Relaxed structures: LaCuO2

In LaCuO2, one Cu atom in 8 was replaced by Ti, Mo or W. All runs used one cell of 32 atoms, in which the atoms and the lattice relaxed.

Ti substituting for Cu in LaCuO2 (R-3m), 1 in 8, spin-polarized, relaxed in r2SCAN:
{"group": "R-3m", "cell": {"a": 7.71, "c": 34.012}, "sites": [["Cu", "3b", 0, 0, 0.5], ["Cu", "9d", 0, 0.5, 0.5], ["Cu", "9e", 0, 0.5, 0], ["La", "6c", 0, 0, 0.2514], ["La", "18h", 0.0026, 0.5013, 0.2486], ["O", "6c", 0, 0, 0.0557], ["O", "6c", 0, 0, 0.4475], ["O", "18h", 0.0039, 0.5019, 0.0533], ["O", "18h", 0.0041, 0.502, 0.4472], ["Ti", "3a", 0, 0, 0]]}

Ti substituting for Cu in LaCuO2 (R-3m), 1 in 8, spin-polarized, relaxed in PBEsol (doubtful):
{"group": "R-3m", "cell": {"a": 7.658, "c": 33.628}, "sites": [["Cu", "3b", 0, 0, 0.5], ["Cu", "9d", 0, 0.5, 0.5], ["Cu", "9e", 0, 0.5, 0], ["La", "6c", 0, 0, 0.2514], ["La", "18h", 0.0036, 0.5018, 0.2489], ["O", "6c", 0, 0, 0.0545], ["O", "6c", 0, 0, 0.4471], ["O", "18h", 0.0025, 0.5013, 0.4467], ["O", "18h", 0.0039, 0.502, 0.0538], ["Ti", "3a", 0, 0, 0]]}

Ti substituting for Cu in LaCuO2 (R-3m), 1 in 8, spin-polarized, relaxed in r2SCAN+rVV10:
{"group": "R-3m", "cell": {"a": 7.683, "c": 33.92}, "sites": [["Cu", "3b", 0, 0, 0.5], ["Cu", "9d", 0, 0.5, 0.5], ["Cu", "9e", 0, 0.5, 0], ["La", "6c", 0, 0, 0.2516], ["La", "18h", 0.0026, 0.5013, 0.2485], ["O", "6c", 0, 0, 0.0557], ["O", "6c", 0, 0, 0.4475], ["O", "18h", 0.0043, 0.5022, 0.0533], ["O", "18h", 0.0045, 0.5022, 0.4471], ["Ti", "3a", 0, 0, 0]]}

Ti substituting for Cu in LaCuO2 (R-3m), 1 in 8, spin-polarized, relaxed in HISS:
{"group": "R-3m", "cell": {"a": 7.662, "c": 34.319}, "sites": [["Cu", "3a", 0, 0, 0], ["Cu", "9d", 0, 0.5, 0.5], ["Cu", "9e", 0, 0.5, 0], ["La", "6c", 0, 0, 0.2489], ["La", "18h", 0.0025, 0.5012, 0.7487], ["O", "6c", 0, 0, 0.0523], ["O", "6c", 0, 0, 0.4444], ["O", "18h", 0.003, 0.5015, 0.5531], ["O", "18h", 0.0032, 0.5016, 0.9474], ["Ti", "3b", 0, 0, 0.5]]}

Ti substituting for Cu in LaCuO2 (R-3m), 1 in 8, spin-polarized, relaxed in HSE06:
{"group": "R-3m", "cell": {"a": 7.676, "c": 34.272}, "sites": [["Cu", "3a", 0, 0, 0], ["Cu", "9d", 0, 0.5, 0.5], ["Cu", "9e", 0, 0.5, 0], ["La", "6c", 0, 0, 0.2489], ["La", "18h", 0.0027, 0.5013, 0.7488], ["O", "6c", 0, 0, 0.0525], ["O", "6c", 0, 0, 0.4447], ["O", "18h", 0.0029, 0.5014, 0.9472], ["O", "18h", 0.003, 0.5015, 0.5533], ["Ti", "3b", 0, 0, 0.5]]}

Mo substituting for Cu in LaCuO2 (R-3m), 1 in 8, spin-polarized, relaxed in r2SCAN:
{"group": "R-3m", "cell": {"a": 7.692, "c": 34.279}, "sites": [["Cu", "3b", 0, 0, 0.5], ["Cu", "9d", 0, 0.5, 0.5], ["Cu", "9e", 0, 0.5, 0], ["La", "6c", 0, 0, 0.2518], ["La", "18h", 0.0016, 0.5008, 0.2478], ["Mo", "3a", 0, 0, 0], ["O", "6c", 0, 0, 0.0598], ["O", "6c", 0, 0, 0.448], ["O", "18h", 0.0053, 0.5026, 0.0528], ["O", "18h", 0.0085, 0.5043, 0.4476]]}

Mo substituting for Cu in LaCuO2 (R-3m), 1 in 8, spin-polarized, relaxed in PBEsol:
{"group": "R-3m", "cell": {"a": 7.636, "c": 33.961}, "sites": [["Cu", "3b", 0, 0, 0.5], ["Cu", "9d", 0, 0.5, 0.5], ["Cu", "9e", 0, 0.5, 0], ["La", "6c", 0, 0, 0.2517], ["La", "18h", 0.0017, 0.5008, 0.248], ["Mo", "3a", 0, 0, 0], ["O", "6c", 0, 0, 0.0595], ["O", "6c", 0, 0, 0.4477], ["O", "18h", 0.005, 0.5025, 0.053], ["O", "18h", 0.0079, 0.5039, 0.4473]]}

Mo substituting for Cu in LaCuO2 (R-3m), 1 in 8, spin-polarized, relaxed in r2SCAN+rVV10:
{"group": "R-3m", "cell": {"a": 7.664, "c": 34.19}, "sites": [["Cu", "3b", 0, 0, 0.5], ["Cu", "9d", 0, 0.5, 0.5], ["Cu", "9e", 0, 0.5, 0], ["La", "6c", 0, 0, 0.2521], ["La", "18h", 0.0016, 0.5008, 0.2477], ["Mo", "3a", 0, 0, 0], ["O", "6c", 0, 0, 0.0598], ["O", "6c", 0, 0, 0.448], ["O", "18h", 0.0059, 0.5029, 0.0528], ["O", "18h", 0.009, 0.5045, 0.4475]]}

Mo substituting for Cu in LaCuO2 (R-3m), 1 in 8, spin-polarized, relaxed in HISS:
{"group": "R-3m", "cell": {"a": 7.648, "c": 34.564}, "sites": [["Cu", "3a", 0, 0, 0], ["Cu", "9d", 0, 0.5, 0.5], ["Cu", "9e", 0, 0.5, 0], ["La", "6c", 0, 0, 0.2487], ["La", "18h", 0.0017, 0.5009, 0.7481], ["Mo", "3b", 0, 0, 0.5], ["O", "6c", 0, 0, 0.0519], ["O", "6c", 0, 0, 0.4408], ["O", "18h", 0.0041, 0.5021, 0.5527], ["O", "18h", 0.0069, 0.5035, 0.9477]]}

Mo substituting for Cu in LaCuO2 (R-3m), 1 in 8, spin-polarized, relaxed in HSE06:
{"group": "R-3m", "cell": {"a": 7.661, "c": 34.528}, "sites": [["Cu", "3b", 0, 0, 0.5], ["Cu", "9d", 0, 0.5, 0.5], ["Cu", "9e", 0, 0.5, 0], ["La", "6c", 0, 0, 0.2513], ["La", "18h", 0.0017, 0.5008, 0.2481], ["Mo", "3a", 0, 0, 0], ["O", "6c", 0, 0, 0.0592], ["O", "6c", 0, 0, 0.4479], ["O", "18h", 0.0041, 0.502, 0.0528], ["O", "18h", 0.0068, 0.5034, 0.4475]]}

W substituting for Cu in LaCuO2 (R-3m), 1 in 8, spin-polarized, relaxed in r2SCAN:
{"group": "R-3m", "cell": {"a": 7.757, "c": 33.66}, "sites": [["Cu", "3b", 0, 0, 0.5], ["Cu", "9d", 0, 0.5, 0.5], ["Cu", "9e", 0, 0.5, 0], ["La", "6c", 0, 0, 0.2512], ["La", "18h", 0.0065, 0.5033, 0.2493], ["O", "6c", 0, 0, 0.0547], ["O", "6c", 0, 0, 0.447], ["O", "18h", 0.0006, 0.5003, 0.4466], ["O", "18h", 0.0038, 0.5019, 0.054], ["W", "3a", 0, 0, 0]]}

W substituting for Cu in LaCuO2 (R-3m), 1 in 8, spin-polarized, relaxed in PBEsol:
{"group": "R-3m", "cell": {"a": 7.697, "c": 33.379}, "sites": [["Cu", "3a", 0, 0, 0], ["Cu", "9d", 0, 0.5, 0.5], ["Cu", "9e", 0, 0.5, 0], ["La", "6c", 0, 0, 0.2488], ["La", "18h", 0.0066, 0.5033, 0.7494], ["O", "6c", 0, 0, 0.0533], ["O", "6c", 0, 0, 0.4451], ["O", "18h", 0.0004, 0.5002, 0.9463], ["O", "18h", 0.0036, 0.5018, 0.5542], ["W", "3b", 0, 0, 0.5]]}

W substituting for Cu in LaCuO2 (R-3m), 1 in 8, spin-polarized, relaxed in r2SCAN+rVV10:
{"group": "R-3m", "cell": {"a": 7.728, "c": 33.571}, "sites": [["Cu", "3a", 0, 0, 0], ["Cu", "9d", 0, 0.5, 0.5], ["Cu", "9e", 0, 0.5, 0], ["La", "6c", 0, 0, 0.2487], ["La", "18h", 0.0064, 0.5032, 0.7493], ["O", "6c", 0, 0, 0.053], ["O", "6c", 0, 0, 0.4452], ["O", "18h", 0.0007, 0.5004, 0.9466], ["O", "18h", 0.0039, 0.5019, 0.554], ["W", "3b", 0, 0, 0.5]]}
